Relaxed structures: Mo2PtC

In Mo2PtC, one C atom in 9 was replaced by B, N or S. All runs used one cell of 36 atoms, in which the atoms and the lattice relaxed.

Mo2PtC (P-3m1), relaxed in PBEsol:
{"group": "P-3m1", "cell": {"a": 2.899, "c": 6.998}, "sites": [["C", "1b", 0, 0, 0.5], ["Mo", "2d", "1/3", "2/3", 0.3197], ["Pt", "1a", 0, 0, 0]]}

Mo2PtC (P-3m1), relaxed in HSE06:
{"group": "P-3m1", "cell": {"a": 2.891, "c": 7.026}, "sites": [["C", "1b", 0, 0, 0.5], ["Mo", "2d", "1/3", "2/3", 0.3197], ["Pt", "1a", 0, 0, 0]]}

B substituting for C in Mo2PtC (P-3m1), 1 in 9, relaxed in r2SCAN:
{"group": "R-3m", "cell": {"a": 8.753, "c": 21.154}, "sites": [["B", "3b", 0, 0, 0.5], ["C", "6c", 0, 0, 0.1667], ["C", "18g", 0, 0.3336, 0.5], ["Mo", "18h", 0.1081, 0.554, 0.2269], ["Mo", "18h", 0.1109, 0.5555, 0.5602], ["Mo", "18h", 0.1111, 0.2221, 0.2269], ["Pt", "3a", 0, 0, 0], ["Pt", "6c", 0, 0, 0.3337], ["Pt", "18f", 0, 0.3336, 0]]}

B substituting for C in Mo2PtC (P-3m1), 1 in 9, relaxed in PBEsol:
{"group": "R-3m", "cell": {"a": 8.712, "c": 20.999}, "sites": [["B", "3b", 0, 0, 0.5], ["C", "6c", 0, 0, 0.1667], ["C", "18g", 0, 0.3334, 0.5], ["Mo", "18h", 0.1079, 0.554, 0.227], ["Mo", "18h", 0.1109, 0.5555, 0.56], ["Mo", "18h", 0.1111, 0.5555, 0.8933], ["Pt", "3a", 0, 0, 0], ["Pt", "6c", 0, 0, 0.3336], ["Pt", "18f", 0, 0.3336, 0]]}

B substituting for C in Mo2PtC (P-3m1), 1 in 9, relaxed in HSE06:
{"group": "R-3m", "cell": {"a": 8.701, "c": 21.038}, "sites": [["B", "3b", 0, 0, 0.5], ["C", "6c", 0, 0, 0.1666], ["C", "18g", 0, 0.3336, 0.5], ["Mo", "18h", 0.1078, 0.5539, 0.2266], ["Mo", "18h", 0.1107, 0.5554, 0.5599], ["Mo", "18h", 0.111, 0.222, 0.2266], ["Pt", "3a", 0, 0, 0], ["Pt", "6c", 0, 0, 0.3337], ["Pt", "18f", 0, 0.3338, 0]]}

N substituting for C in Mo2PtC (P-3m1), 1 in 9, relaxed in r2SCAN:
{"group": "R-3m", "cell": {"a": 8.706, "c": 21.24}, "sites": [["C", "6c", 0, 0, 0.1667], ["C", "18g", 0, 0.3323, 0.5], ["Mo", "18h", 0.1105, 0.5552, 0.8935], ["Mo", "18h", 0.1109, 0.2218, 0.5616], ["Mo", "18h", 0.111, 0.2221, 0.8938], ["N", "3b", 0, 0, 0.5], ["Pt", "3a", 0, 0, 0], ["Pt", "6c", 0, 0, 0.3325], ["Pt", "18f", 0, 0.3326, 0]]}

N substituting for C in Mo2PtC (P-3m1), 1 in 9, relaxed in PBEsol:
{"group": "R-3m", "cell": {"a": 8.673, "c": 21.052}, "sites": [["C", "6c", 0, 0, 0.1667], ["C", "18g", 0, 0.3324, 0.5], ["Mo", "18h", 0.1107, 0.5553, 0.8934], ["Mo", "18h", 0.1108, 0.2216, 0.5611], ["Mo", "18h", 0.111, 0.2221, 0.8935], ["N", "3b", 0, 0, 0.5], ["Pt", "3a", 0, 0, 0], ["Pt", "6c", 0, 0, 0.3327], ["Pt", "18f", 0, 0.3327, 0]]}

N substituting for C in Mo2PtC (P-3m1), 1 in 9, relaxed in HSE06:
{"group": "R-3m", "cell": {"a": 8.649, "c": 21.14}, "sites": [["C", "6c", 0, 0, 0.1666], ["C", "18g", 0, 0.3324, 0.5], ["Mo", "18h", 0.1104, 0.5552, 0.8932], ["Mo", "18h", 0.1108, 0.2216, 0.5614], ["Mo", "18h", 0.111, 0.2221, 0.8936], ["N", "3b", 0, 0, 0.5], ["Pt", "3a", 0, 0, 0], ["Pt", "6c", 0, 0, 0.3321], ["Pt", "18f", 0, 0.3326, 0]]}

S substituting for C in Mo2PtC (P-3m1), 1 in 9, relaxed in r2SCAN:
{"group": "R-3m", "cell": {"a": 8.795, "c": 21.293}, "sites": [["C", "6c", 0, 0, 0.1667], ["C", "18g", 0, 0.3339, 0.5], ["Mo", "18h", 0.0956, 0.5478, 0.2311], ["Mo", "18h", 0.1109, 0.2219, 0.8933], ["Mo", "18h", 0.111, 0.5555, 0.893], ["Pt", "3a", 0, 0, 0], ["Pt", "6c", 0, 0, 0.3325], ["Pt", "18f", 0, 0.3332, 0], ["S", "3b", 0, 0, 0.5]]}

S substituting for C in Mo2PtC (P-3m1), 1 in 9, relaxed in PBEsol:
{"group": "R-3m", "cell": {"a": 8.758, "c": 21.114}, "sites": [["C", "6c", 0, 0, 0.1668], ["C", "18g", 0, 0.3339, 0.5], ["Mo", "18h", 0.096, 0.548, 0.2307], ["Mo", "18h", 0.1109, 0.2218, 0.893], ["Mo", "18h", 0.111, 0.5555, 0.8929], ["Pt", "3a", 0, 0, 0], ["Pt", "6c", 0, 0, 0.3326], ["Pt", "18f", 0, 0.3336, 0], ["S", "3b", 0, 0, 0.5]]}

S substituting for C in Mo2PtC (P-3m1), 1 in 9, relaxed in HSE06:
{"group": "R-3m", "cell": {"a": 8.728, "c": 21.218}, "sites": [["C", "6c", 0, 0, 0.1667], ["C", "18g", 0, 0.3333, 0.5], ["Mo", "18h", 0.0959, 0.5479, 0.2313], ["Mo", "18h", 0.1106, 0.5553, 0.8926], ["Mo", "18h", 0.111, 0.222, 0.8932], ["Pt", "3a", 0, 0, 0], ["Pt", "6c", 0, 0, 0.332], ["Pt", "18f", 0, 0.3327, 0], ["S", "3b", 0, 0, 0.5]]}
